Relaxed structures: Sc3Se

One point defect at a time was put into Sc3Se: Sc vacancy (14-fold site); Sc vacancy (13-fold site); C interstitial. The perfect cell has 32 atoms. Its lattice was held, and the atoms relaxed.

Sc3Se (P1), relaxed in r2SCAN:
32
Lattice="5.5846 5.5846 -2.7195 -5.5846 5.5846 2.7195 0 0 10.878" pbc="T T T"
Se 3.372 5.069 -1.185
Sc 2.392 7.556 -0.032
Sc 0.936 4.392 0.064
Sc -0.371 1.529 1.221
Sc 0.371 9.64 1.221
Sc 4.055 5.213 1.498
Sc -1.193 4.648 2.656
Sc 1.193 6.52 2.657
Sc 1.971 3.193 2.752
Sc -1.971 7.976 2.752
Se -0.516 2.212 3.905
Se 0.516 8.956 3.904
Se 3.372 5.069 4.254
Se -3.372 6.101 4.254
Sc -2.392 3.613 5.406
Sc 2.392 7.556 5.407
Sc 0.936 4.392 5.503
Sc -0.936 6.778 5.502
Sc -0.371 1.529 6.66
Sc 0.371 9.64 6.66
Sc 4.055 5.213 6.937
Sc -4.055 5.956 6.937
Sc -1.193 4.648 8.095
Sc 1.193 6.52 8.096
Sc 1.971 3.193 8.191
Sc -1.971 7.976 8.191
Se -0.516 2.212 9.344
Se 0.516 8.956 9.343
Se -3.372 6.101 9.693
Sc -2.392 3.613 10.845
Sc -0.936 6.778 10.941
Sc -4.055 5.956 12.376

Sc3Se (started in P1), relaxed in PBEsol (doubtful: it relaxed to a cell whose proportions differ from the given one's by over 8%):
{"group": "I-4", "cell": {"a": 11.026, "c": 5.362}, "sites": [["Sc", "8g", 0.0317, 0.8629, 0.2263], ["Sc", "8g", 0.0823, 0.3922, 0.0096], ["Sc", "8g", 0.178, 0.2837, 0.5053], ["Se", "8g", 0.0446, 0.7997, 0.7199]]}

A neutral Sc vacancy (14-fold site) in Sc3Se (P1), 32-atom cell, relaxed in r2SCAN:
31
Lattice="5.5846 5.5846 -2.7195 -5.5846 5.5846 2.7195 0 0 10.878" pbc="T T T"
Se 3.33 5.112 -1.162
Sc 0.916 4.268 -0.09
Sc 2.357 7.596 0.023
Sc 0.348 9.698 1.23
Sc -0.389 1.545 1.264
Sc 4.029 5.237 1.529
Sc -1.065 4.65 2.551
Sc 1.95 3.228 2.788
Sc -1.995 8.04 2.786
Se -0.546 2.225 3.943
Se 0.45 9.017 3.863
Se 3.448 5.036 4.289
Se -3.376 6.183 4.277
Sc 2.271 7.431 5.14
Sc -2.311 3.755 5.369
Sc 0.982 4.377 5.63
Sc -1.027 6.762 5.654
Sc 0.392 9.581 6.621
Sc -0.332 1.565 6.658
Sc -4.052 5.977 6.945
Sc 4.037 5.214 6.965
Sc -1.211 4.591 8.105
Sc 1.201 6.519 8.088
Sc 2.024 3.137 8.181
Sc -1.967 7.979 8.211
Se 0.542 8.972 9.337
Se -0.514 2.161 9.354
Se -3.375 6.054 9.711
Sc -2.39 3.577 10.835
Sc -0.93 6.769 10.857
Sc -3.998 5.949 12.429

A neutral Sc vacancy (14-fold site) in Sc3Se (P1), 32-atom cell, relaxed in PBEsol (doubtful: it relaxed to a cell whose proportions differ from the given one's by over 8%):
31
Lattice="5.5131 5.5131 -2.6809 -5.5131 5.5131 2.6809 0 0 10.7236" pbc="T T T"
Se 3.265 5.059 -1.155
Sc 0.879 4.228 -0.083
Sc 2.352 7.505 0.041
Sc 0.324 9.568 1.221
Sc -0.369 1.523 1.25
Sc 3.965 5.192 1.509
Sc -1.03 4.657 2.567
Sc 1.935 3.162 2.733
Sc -2.005 7.962 2.739
Se 0.424 8.879 3.825
Se -0.515 2.229 3.894
Se 3.392 4.956 4.223
Se -3.314 6.072 4.197
Sc 2.264 7.334 5.072
Sc -2.306 3.691 5.306
Sc 0.948 4.299 5.516
Sc -0.977 6.688 5.526
Sc 0.39 9.461 6.545
Sc -0.316 1.531 6.576
Sc -4.009 5.886 6.829
Sc 3.99 5.156 6.854
Sc -1.204 4.558 8.001
Sc 1.198 6.421 7.988
Sc 2.009 3.076 8.064
Sc -1.946 7.884 8.086
Se -0.502 2.155 9.225
Se 0.52 8.828 9.224
Se -3.304 5.962 9.55
Sc -2.376 3.52 10.698
Sc -0.911 6.701 10.703
Sc -3.958 5.857 12.226

A neutral Sc vacancy (13-fold site) in Sc3Se (P1), 32-atom cell, relaxed in r2SCAN:
31
Lattice="5.5846 5.5846 -2.7195 -5.5846 5.5846 2.7195 0 0 10.878" pbc="T T T"
Se 3.381 5.042 -1.218
Sc 0.901 4.303 0.06
Sc 0.386 9.528 1.123
Sc -0.421 1.51 1.268
Sc 3.985 5.334 1.451
Sc -1.136 4.659 2.644
Sc 1.981 3.192 2.721
Sc 1.173 6.482 2.719
Sc -1.965 7.975 2.762
Se -0.415 2.248 3.946
Se 0.488 8.981 3.877
Se 3.362 5.079 4.229
Se -3.385 6.013 4.228
Sc -2.359 3.57 5.395
Sc 2.372 7.572 5.429
Sc 0.945 4.396 5.493
Sc -0.922 6.748 5.505
Sc 0.344 9.652 6.636
Sc -0.38 1.539 6.676
Sc 4.044 5.222 6.914
Sc -4.028 5.931 6.917
Sc -1.152 4.664 8.103
Sc 1.956 3.217 8.17
Sc 1.247 6.557 8.24
Sc -1.918 7.965 8.22
Se 0.533 9.034 9.288
Se -0.526 2.226 9.361
Se -3.4 6.125 9.674
Sc -2.404 3.655 10.843
Sc -1.041 6.697 11.029
Sc -4.064 6.02 12.373

A neutral Sc vacancy (13-fold site) in Sc3Se (P1), 32-atom cell, relaxed in PBEsol (doubtful: it relaxed to a cell whose proportions differ from the given one's by over 8%):
31
Lattice="5.5131 5.5131 -2.6809 -5.5131 5.5131 2.6809 0 0 10.7236" pbc="T T T"
Se 3.339 4.964 -1.21
Sc 0.882 4.252 0.056
Sc 0.388 9.421 1.132
Sc -0.412 1.5 1.257
Sc 3.932 5.27 1.422
Sc -1.144 4.608 2.616
Sc 1.965 3.132 2.678
Sc 1.167 6.385 2.683
Sc -1.94 7.882 2.712
Se 0.473 8.841 3.834
Se -0.407 2.237 3.897
Se 3.294 5.03 4.163
Se -3.319 5.947 4.154
Sc -2.357 3.508 5.318
Sc 0.916 4.331 5.414
Sc -0.893 6.678 5.415
Sc 2.364 7.487 5.361
Sc -0.363 1.519 6.591
Sc 0.329 9.533 6.556
Sc 3.992 5.163 6.81
Sc -3.983 5.847 6.803
Sc -1.153 4.621 7.997
Sc 1.94 3.147 8.05
Sc -1.918 7.885 8.084
Sc 1.253 6.457 8.162
Se -0.515 2.218 9.241
Se 0.501 8.888 9.178
Se -3.33 6.028 9.523
Sc -2.387 3.604 10.703
Sc -0.984 6.635 10.827
Sc -4.016 5.926 12.179

A neutral C interstitial in Sc3Se (P1), 32-atom cell, relaxed in r2SCAN:
33
Lattice="5.5846 5.5846 -2.7195 -5.5846 5.5846 2.7195 0 0 10.878" pbc="T T T"
Se 3.446 5.069 -1.156
Sc 2.452 7.586 0.006
Sc 0.997 4.43 0.082
Sc -0.354 1.553 1.164
Sc 0.427 9.666 1.239
Sc 4.144 5.152 1.446
Sc 2.059 3.117 2.63
Sc -1.156 4.649 2.614
Sc 1.278 6.506 2.609
Sc -1.877 7.962 2.729
Se -0.51 2.153 3.856
Se 0.615 8.928 3.924
Se 3.436 5.009 4.134
Se -3.314 6.093 4.212
Sc 0.916 4.175 5.181
Sc -2.371 3.587 5.411
Sc -0.864 6.692 5.509
Sc 2.298 7.348 5.5
Sc -0.406 1.489 6.641
Sc 0.449 9.618 6.652
C 1.695 5.247 6.849
Sc 3.953 5.209 6.899
Sc -3.98 5.957 6.919
Sc -0.921 4.632 7.887
Sc 1.939 3.338 8.05
Sc -1.867 7.891 8.124
Sc 1.264 6.719 8.273
Se -0.485 2.2 9.294
Se 0.547 9.085 9.384
Se -3.377 6.15 9.666
Sc -2.287 3.705 10.756
Sc -0.933 6.822 10.928
Sc -3.989 6.02 12.349

A neutral C interstitial in Sc3Se (P1), 32-atom cell, relaxed in PBEsol (doubtful: it relaxed to a cell whose proportions differ from the given one's by over 8%):
33
Lattice="5.5131 5.5131 -2.6809 -5.5131 5.5131 2.6809 0 0 10.7236" pbc="T T T"
Se 3.372 5.02 -1.145
Sc 2.438 7.501 0.008
Sc 0.958 4.347 0.06
Sc -0.327 1.523 1.157
Sc 0.401 9.537 1.232
Sc 4.094 5.094 1.421
Sc 2.05 3.048 2.594
Sc -1.156 4.604 2.581
Sc 1.268 6.405 2.583
Sc -1.875 7.88 2.686
Se -0.494 2.136 3.804
Se 0.59 8.783 3.882
Se 3.365 4.973 4.062
Se -3.244 5.993 4.143
Sc 0.886 4.142 5.09
Sc -2.357 3.53 5.33
Sc -0.838 6.634 5.404
Sc 2.287 7.258 5.43
Sc -0.379 1.475 6.544
Sc 0.429 9.503 6.576
C 1.709 5.164 6.747
Sc 3.93 5.168 6.787
Sc -3.934 5.861 6.808
Sc -0.947 4.601 7.808
Sc 1.918 3.284 7.94
Sc -1.856 7.827 8.007
Sc 1.249 6.605 8.174
Se -0.459 2.205 9.167
Se 0.528 8.943 9.268
Se -3.302 6.061 9.511
Sc -2.284 3.637 10.623
Sc -0.902 6.733 10.768
Sc -3.934 5.928 12.163
